ZrSi5C4Ge2 (R3)

This crystal was derived from SnSi5C4Ge2 (R3; itself made from SiC by substitution) by replacing Sn by Zr.

How was it computed?
r2SCAN: meta-GGA DFT (VASP), gave the structure
HSE06@PBE: hybrid DFT (GPAW), at the r2SCAN geometry
PBEsol: plane-wave DFT (GPAW), relaxed for itself

Computing times, on virtual CPUs of a shared Intel Xeon server
Method | k-points | One run
r2SCAN (VASP) | 6×6×6 | not given
r2SCAN (GPAW) | 6×6×6 | 7.5 min on 8 CPUs
PBEsol (GPAW) | 6×6×6 | 5.2 min on 2 CPUs
mBJ (VASP) | 6×6×6 | not given
HSE06@PBE (GPAW) | 3×3×3 | 98 s on 2 CPUs
One run is the wall time to compute the 12-atom cell from scratch, at fixed geometry with those k-points, plus any analysis of its bands, orbitals and charges, which differs between methods.

The formation energy's elemental references include diamond-cubic C.

Where are the atoms?
Trigonal, R3 (No. 146, hexagonal axes), with a = 5.928 Å, c = 16.612 Å
C 9b (0.0665, 0.3340, 0.2939), 3a (0, 0, 0.4629)
Si 9b (0.0670, 0.3638, 0.1806), 3a (0, 0, 0.3357), 3a (0, 0, 0.6606)
Ge 3a (0, 0, 0.1124), 3a (0, 0, 0.8002)
Zr 3a (0, 0, 0.9548)

Zr has 3 C at 2.37, 2 Ge at 2.57 to 2.62 and 3 Si at 2.90 Å.

What does the calculation predict?
Band gap (eV): r2SCAN gives 0.77, HSE06@PBE gives 1.04, PBEsol gives 0.55
Formation energy (eV/atom): r2SCAN gives −0.013, PBEsol gives 0.052
Volume per atom (Å³): r2SCAN gives 14.04, PBEsol gives 13.98
Harmonic-mean electron mass (m_e): r2SCAN gives 0.849, PBEsol gives 0.631
Harmonic-mean hole mass (m_e): r2SCAN gives 0.41, PBEsol gives 0.45

In r2SCAN the gap is indirect. mBJ in the program VASP disagrees on the harmonic-mean electron mass, giving 1.250 m_e. The tight-binding model GFN1-xTB has no result, as it failed a test of convergence.

What is known of its stability?
At 0 K, the machine-learned potential MACE-MPA-0 finds no imaginary vibration at the zone centre.